Relaxed structures: Cs2LiAlCl6

In Cs2LiAlCl6 at 1 GPa, every Al atom was replaced by Sc, Ga or In. Each began in the structure of Cs2LiAlCl6, and the atoms and the lattice relaxed at 1 GPa within its symmetry.

Cs2LiAlCl6 (Fm-3m), at 1 GPa, relaxed in SCAN+rVV10 (VASP):
{"group": "Fm-3m", "cell": {"a": 9.88}, "sites": [["Al", "4b", 0, 0, 0.5], ["Cl", "24e", 0, 0, 0.2637], ["Cs", "8c", 0.25, 0.25, 0.25], ["Li", "4a", 0, 0, 0]]}

Cs2LiAlCl6 (Fm-3m), at 1 GPa, relaxed in TPSS (VASP):
{"group": "Fm-3m", "cell": {"a": 10.022}, "sites": [["Al", "4b", 0, 0, 0.5], ["Cl", "24e", 0, 0, 0.2652], ["Cs", "8c", 0.25, 0.25, 0.25], ["Li", "4a", 0, 0, 0]]}

Cs2LiAlCl6 (Fm-3m), at 1 GPa, relaxed in HSE12s (our DFT code):
{"group": "Fm-3m", "cell": {"a": 9.978}, "sites": [["Al", "4b", 0, 0, 0.5], ["Cl", "24e", 0, 0, 0.266], ["Cs", "8c", 0.25, 0.25, 0.25], ["Li", "4a", 0, 0, 0]]}

Cs2LiAlCl6 (Fm-3m), at 1 GPa, relaxed in HSE06 (VASP):
{"group": "Fm-3m", "cell": {"a": 10.01}, "sites": [["Al", "4b", 0, 0, 0.5], ["Cl", "24e", 0, 0, 0.2661], ["Cs", "8c", 0.25, 0.25, 0.25], ["Li", "4a", 0, 0, 0]]}

Cs2LiAlCl6 (Fm-3m), at 1 GPa, relaxed in rev-vdW-DF2 (CP2K):
{"group": "Fm-3m", "cell": {"a": 9.974}, "sites": [["Al", "4b", 0, 0, 0.5], ["Cl", "24e", 0, 0, 0.2635], ["Cs", "8c", 0.25, 0.25, 0.25], ["Li", "4a", 0, 0, 0]]}

Cs2LiScCl6 (Fm-3m), at 1 GPa, relaxed in r2SCAN (our DFT code):
{"group": "Fm-3m", "cell": {"a": 10.155}, "sites": [["Cl", "24e", 0, 0, 0.2549], ["Cs", "8c", 0.25, 0.25, 0.25], ["Li", "4a", 0, 0, 0], ["Sc", "4b", 0, 0, 0.5]]}

Cs2LiScCl6 (Fm-3m), at 1 GPa, relaxed in PBEsol (our DFT code):
{"group": "Fm-3m", "cell": {"a": 10.022}, "sites": [["Cl", "24e", 0, 0, 0.2539], ["Cs", "8c", 0.25, 0.25, 0.25], ["Li", "4a", 0, 0, 0], ["Sc", "4b", 0, 0, 0.5]]}

Cs2LiScCl6 (Fm-3m), at 1 GPa, relaxed in SCAN+rVV10 (VASP):
{"group": "Fm-3m", "cell": {"a": 10.051}, "sites": [["Cl", "24e", 0, 0, 0.2531], ["Cs", "8c", 0.25, 0.25, 0.25], ["Li", "4a", 0, 0, 0], ["Sc", "4b", 0, 0, 0.5]]}

Cs2LiScCl6 (Fm-3m), at 1 GPa, relaxed in TPSS (VASP):
{"group": "Fm-3m", "cell": {"a": 10.206}, "sites": [["Cl", "24e", 0, 0, 0.2553], ["Cs", "8c", 0.25, 0.25, 0.25], ["Li", "4a", 0, 0, 0], ["Sc", "4b", 0, 0, 0.5]]}

Cs2LiScCl6 (Fm-3m), at 1 GPa, relaxed in HSE12s (our DFT code):
{"group": "Fm-3m", "cell": {"a": 10.167}, "sites": [["Cl", "24e", 0, 0, 0.2558], ["Cs", "8c", 0.25, 0.25, 0.25], ["Li", "4a", 0, 0, 0], ["Sc", "4b", 0, 0, 0.5]]}

Cs2LiScCl6 (Fm-3m), at 1 GPa, relaxed in HSE06 (VASP):
{"group": "Fm-3m", "cell": {"a": 10.201}, "sites": [["Cl", "24e", 0, 0, 0.2558], ["Cs", "8c", 0.25, 0.25, 0.25], ["Li", "4a", 0, 0, 0], ["Sc", "4b", 0, 0, 0.5]]}

Cs2LiScCl6 (Fm-3m), at 1 GPa, relaxed in rev-vdW-DF2 (CP2K):
{"group": "Fm-3m", "cell": {"a": 10.133}, "sites": [["Cl", "24e", 0, 0, 0.2545], ["Cs", "8c", 0.25, 0.25, 0.25], ["Li", "4a", 0, 0, 0], ["Sc", "4b", 0, 0, 0.5]]}

Cs2LiGaCl6 (Fm-3m), at 1 GPa, relaxed in r2SCAN (our DFT code):
{"group": "Fm-3m", "cell": {"a": 10.024}, "sites": [["Cl", "24e", 0, 0, 0.262], ["Cs", "8c", 0.25, 0.25, 0.25], ["Ga", "4b", 0, 0, 0.5], ["Li", "4a", 0, 0, 0]]}

Cs2LiGaCl6 (Fm-3m), at 1 GPa, relaxed in PBEsol (our DFT code):
{"group": "Fm-3m", "cell": {"a": 9.904}, "sites": [["Cl", "24e", 0, 0, 0.2603], ["Cs", "8c", 0.25, 0.25, 0.25], ["Ga", "4b", 0, 0, 0.5], ["Li", "4a", 0, 0, 0]]}

Cs2LiGaCl6 (Fm-3m), at 1 GPa, relaxed in SCAN+rVV10 (VASP):
{"group": "Fm-3m", "cell": {"a": 9.921}, "sites": [["Cl", "24e", 0, 0, 0.2604], ["Cs", "8c", 0.25, 0.25, 0.25], ["Ga", "4b", 0, 0, 0.5], ["Li", "4a", 0, 0, 0]]}

Cs2LiGaCl6 (Fm-3m), at 1 GPa, relaxed in TPSS (VASP):
{"group": "Fm-3m", "cell": {"a": 10.08}, "sites": [["Cl", "24e", 0, 0, 0.262], ["Cs", "8c", 0.25, 0.25, 0.25], ["Ga", "4b", 0, 0, 0.5], ["Li", "4a", 0, 0, 0]]}

Cs2LiGaCl6 (Fm-3m), at 1 GPa, relaxed in HSE12s (our DFT code):
{"group": "Fm-3m", "cell": {"a": 10.03}, "sites": [["Cl", "24e", 0, 0, 0.2632], ["Cs", "8c", 0.25, 0.25, 0.25], ["Ga", "4b", 0, 0, 0.5], ["Li", "4a", 0, 0, 0]]}

Cs2LiGaCl6 (Fm-3m), at 1 GPa, relaxed in HSE06 (VASP):
{"group": "Fm-3m", "cell": {"a": 10.067}, "sites": [["Cl", "24e", 0, 0, 0.2631], ["Cs", "8c", 0.25, 0.25, 0.25], ["Ga", "4b", 0, 0, 0.5], ["Li", "4a", 0, 0, 0]]}

Cs2LiGaCl6 (Fm-3m), at 1 GPa, relaxed in rev-vdW-DF2 (CP2K):
{"group": "Fm-3m", "cell": {"a": 10.033}, "sites": [["Cl", "24e", 0, 0, 0.2598], ["Cs", "8c", 0.25, 0.25, 0.25], ["Ga", "4b", 0, 0, 0.5], ["Li", "4a", 0, 0, 0]]}

Cs2LiInCl6 (Fm-3m), at 1 GPa, relaxed in r2SCAN (our DFT code):
{"group": "Fm-3m", "cell": {"a": 10.213}, "sites": [["Cl", "24e", 0, 0, 0.2529], ["Cs", "8c", 0.25, 0.25, 0.25], ["In", "4b", 0, 0, 0.5], ["Li", "4a", 0, 0, 0]]}

Cs2LiInCl6 (Fm-3m), at 1 GPa, relaxed in PBEsol (our DFT code):
{"group": "Fm-3m", "cell": {"a": 10.098}, "sites": [["Cl", "24e", 0, 0, 0.2513], ["Cs", "8c", 0.25, 0.25, 0.25], ["In", "4b", 0, 0, 0.5], ["Li", "4a", 0, 0, 0]]}

Cs2LiInCl6 (Fm-3m), at 1 GPa, relaxed in SCAN+rVV10 (VASP):
{"group": "Fm-3m", "cell": {"a": 10.102}, "sites": [["Cl", "24e", 0, 0, 0.2512], ["Cs", "8c", 0.25, 0.25, 0.25], ["In", "4b", 0, 0, 0.5], ["Li", "4a", 0, 0, 0]]}

Cs2LiInCl6 (Fm-3m), at 1 GPa, relaxed in TPSS (VASP):
{"group": "Fm-3m", "cell": {"a": 10.286}, "sites": [["Cl", "24e", 0, 0, 0.2529], ["Cs", "8c", 0.25, 0.25, 0.25], ["In", "4b", 0, 0, 0.5], ["Li", "4a", 0, 0, 0]]}

Cs2LiInCl6 (Fm-3m), at 1 GPa, relaxed in HSE12s (our DFT code):
{"group": "Fm-3m", "cell": {"a": 10.22}, "sites": [["Cl", "24e", 0, 0, 0.254], ["Cs", "8c", 0.25, 0.25, 0.25], ["In", "4b", 0, 0, 0.5], ["Li", "4a", 0, 0, 0]]}

Cs2LiInCl6 (Fm-3m), at 1 GPa, relaxed in HSE06 (VASP):
{"group": "Fm-3m", "cell": {"a": 10.257}, "sites": [["Cl", "24e", 0, 0, 0.254], ["Cs", "8c", 0.25, 0.25, 0.25], ["In", "4b", 0, 0, 0.5], ["Li", "4a", 0, 0, 0]]}

Cs2LiInCl6 (Fm-3m), at 1 GPa, relaxed in rev-vdW-DF2 (CP2K):
{"group": "Fm-3m", "cell": {"a": 10.223}, "sites": [["Cl", "24e", 0, 0, 0.251], ["Cs", "8c", 0.25, 0.25, 0.25], ["In", "4b", 0, 0, 0.5], ["Li", "4a", 0, 0, 0]]}
